Crystal record: ZrMnNi6 (P4/mmm)

ZrMnNi6 was built from TiCoNi6 (P4/mmm) by replacing Ti by Zr, then replacing Co by Mn.

How was it computed?
r2SCAN: meta-GGA DFT (our DFT code), gave the structure
PBEsol: plane-wave DFT (our DFT code), relaxed for itself
PBEsol+SOC: plane-wave DFT (VASP), at the r2SCAN geometry

Computing times, on virtual CPUs of a shared AMD EPYC server
Method | k-points | One run
r2SCAN (our DFT code) | 8×8×11 | 2.2 min on 1 CPU
PBEsol (our DFT code) | 8×8×11 | 86 s on 1 CPU
PBEsol+SOC (VASP) | 8×8×11 | not given
r2SCAN+rVV10 (our DFT code) | 8×8×11 | 84 s on 1 CPU
PBEsol+DMFT (w2dynamics) | 12×8×8 | not given
One run is the wall time to compute the 8-atom cell from scratch, at fixed geometry with those k-points, plus any analysis of its bands, orbitals and charges, which differs between methods. DMFT's k-points and times are for primitive cells, which can have fewer atoms, and one run covers its bands and all the iterations of its loop.

r2SCAN tends to overstate a metal's moments. The formation energy's elemental references include antiferromagnetic fcc Mn. Bulk ZrMnNi6 was computed with parallel spins. At its relaxed geometry under PBEsol, the lower of two antiparallel starts ends about 100 meV per magnetic atom higher, and no other order was tried. That test may not hold for r2SCAN, which finds much larger moments.

Where are the atoms?
data_ZrMnNi6
_symmetry_space_group_name_H-M 'P4/mmm'
_symmetry_Int_Tables_number 123
_cell_length_a 5.146
_cell_length_b 5.146
_cell_length_c 3.636
_cell_angle_alpha 90
_cell_angle_beta 90
_cell_angle_gamma 90
loop_
_atom_site_label
_atom_site_fract_x
_atom_site_fract_y
_atom_site_fract_z
Zr1 0 0 0
Mn1 0.5 0.5 0
Ni1 0 0.5 0
Ni2 0.2585 0.2585 0.5

What does the calculation predict?
Formation energy (eV/atom): r2SCAN gives −0.271, PBEsol gives −0.250
Spin moment per atom (μB): r2SCAN gives 0.68, PBEsol gives 0.53, PBEsol+SOC gives 0.54
Volume per atom (Å³): r2SCAN gives 12.03, PBEsol gives 11.72
Bulk modulus (GPa): r2SCAN gives 180, PBEsol gives 197

It has no band gap in r2SCAN, and the states at the Fermi level are mainly Ni d. The hybrid HISS in our DFT code has no result, as it relaxes the crystal to another structure. Dynamical mean-field theory (PBEsol+DMFT in w2dynamics; U = 6 eV and J = 0.76 eV on Mn d; U = 8.5 eV and J = 0.93 eV on Ni d) describes the paramagnet at 600 K. Such results depend on U and J. The paramagnet is a metal whose carriers scatter off the localised d electrons of Mn, so no mass enhancement is given. It has unscreened d moments of up to 3.6 μB.

What is known of its stability?
At 0 K, PBEsol finds no imaginary vibration at the zone centre.